Relaxed structures: MoSe3

In MoSe3, a fraction x of the Mo atoms was replaced by W. Every composition used one cell of 8 atoms with 2 of these sites, and the atoms and the lattice relaxed.

MoSe3 (Cmcm), relaxed in r2SCAN+rVV10 (our DFT code):
{"group": "Cmcm", "cell": {"a": 4.8, "b": 16.51, "c": 4.889}, "sites": [["Mo", "4c", 0, 0.0986, 0.75], ["Se", "4c", 0, 0.0731, 0.25], ["Se", "4c", 0, 0.2348, 0.75], ["Se", "4c", 0, 0.4566, 0.25]]}

MoSe3 (Cmcm), relaxed in BEEF-vdW (VASP):
{"group": "Cmcm", "cell": {"a": 4.877, "b": 17.5, "c": 4.936}, "sites": [["Mo", "4c", 0, 0.0958, 0.25], ["Se", "4c", 0, 0.0688, 0.75], ["Se", "4c", 0, 0.2254, 0.25], ["Se", "4c", 0, 0.4571, 0.75]]}

MoSe3 (Cmcm), relaxed in LDA (SIESTA):
{"group": "Cmcm", "cell": {"a": 4.807, "b": 16.116, "c": 4.872}, "sites": [["Mo", "4c", 0, 0.0994, 0.25], ["Se", "4c", 0, 0.0739, 0.75], ["Se", "4c", 0, 0.2401, 0.25], ["Se", "4c", 0, 0.4551, 0.75]]}

MoWSe6 (Amm2), relaxed in r2SCAN+rVV10 (our DFT code) (doubtful: two programs disagree under rVV10):
{"group": "Amm2", "cell": {"a": 4.896, "b": 4.807, "c": 16.558}, "sites": [["Mo", "2a", 0, 0, 0.9009], ["Se", "2a", 0, 0, 0.0729], ["Se", "2a", 0, 0, 0.4538], ["Se", "2a", 0, 0, 0.7655], ["Se", "2b", 0.5, 0, 0.2342], ["Se", "2b", 0.5, 0, 0.5464], ["Se", "2b", 0.5, 0, 0.9286], ["W", "2b", 0.5, 0, 0.0979]]}

MoWSe6 (Amm2), relaxed in BEEF-vdW (VASP):
{"group": "Amm2", "cell": {"a": 4.945, "b": 4.882, "c": 17.656}, "sites": [["Mo", "2b", 0.5, 0, 0.9041], ["Se", "2a", 0, 0, 0.2238], ["Se", "2a", 0, 0, 0.5459], ["Se", "2a", 0, 0, 0.9335], ["Se", "2b", 0.5, 0, 0.068], ["Se", "2b", 0.5, 0, 0.4538], ["Se", "2b", 0.5, 0, 0.7761], ["W", "2a", 0, 0, 0.0949]]}

MoWSe6 (Amm2), relaxed in LDA (SIESTA):
{"group": "Amm2", "cell": {"a": 4.878, "b": 4.813, "c": 16.138}, "sites": [["Mo", "2a", 0, 0, 0.9002], ["Se", "2a", 0, 0, 0.0737], ["Se", "2a", 0, 0, 0.4529], ["Se", "2a", 0, 0, 0.76], ["Se", "2b", 0.5, 0, 0.2399], ["Se", "2b", 0.5, 0, 0.5471], ["Se", "2b", 0.5, 0, 0.9271], ["W", "2b", 0.5, 0, 0.0992]]}

WSe3 (Cmcm), relaxed in r2SCAN+rVV10 (our DFT code) (doubtful: two programs disagree under rVV10):
{"group": "Cmcm", "cell": {"a": 4.815, "b": 16.648, "c": 4.899}, "sites": [["Se", "4c", 0, 0.0708, 0.75], ["Se", "4c", 0, 0.2337, 0.25], ["Se", "4c", 0, 0.4496, 0.75], ["W", "4c", 0, 0.0986, 0.25]]}

WSe3 (Cmcm), relaxed in rVV10 (our DFT code) (doubtful: two programs disagree under rVV10):
{"group": "Cmcm", "cell": {"a": 4.877, "b": 17.06, "c": 4.961}, "sites": [["Se", "4c", 0, 0.0714, 0.25], ["Se", "4c", 0, 0.2351, 0.75], ["Se", "4c", 0, 0.4469, 0.25], ["W", "4c", 0, 0.1014, 0.75]]}

WSe3 (Cmcm), relaxed in BEEF-vdW (VASP):
{"group": "Cmcm", "cell": {"a": 4.889, "b": 17.848, "c": 4.949}, "sites": [["Se", "4c", 0, 0.0657, 0.75], ["Se", "4c", 0, 0.222, 0.25], ["Se", "4c", 0, 0.4509, 0.75], ["W", "4c", 0, 0.0949, 0.25]]}

WSe3 (Cmcm), relaxed in LDA (SIESTA):
{"group": "Cmcm", "cell": {"a": 4.817, "b": 16.185, "c": 4.883}, "sites": [["Se", "4c", 0, 0.0724, 0.75], ["Se", "4c", 0, 0.2397, 0.25], ["Se", "4c", 0, 0.4498, 0.75], ["W", "4c", 0, 0.0998, 0.25]]}
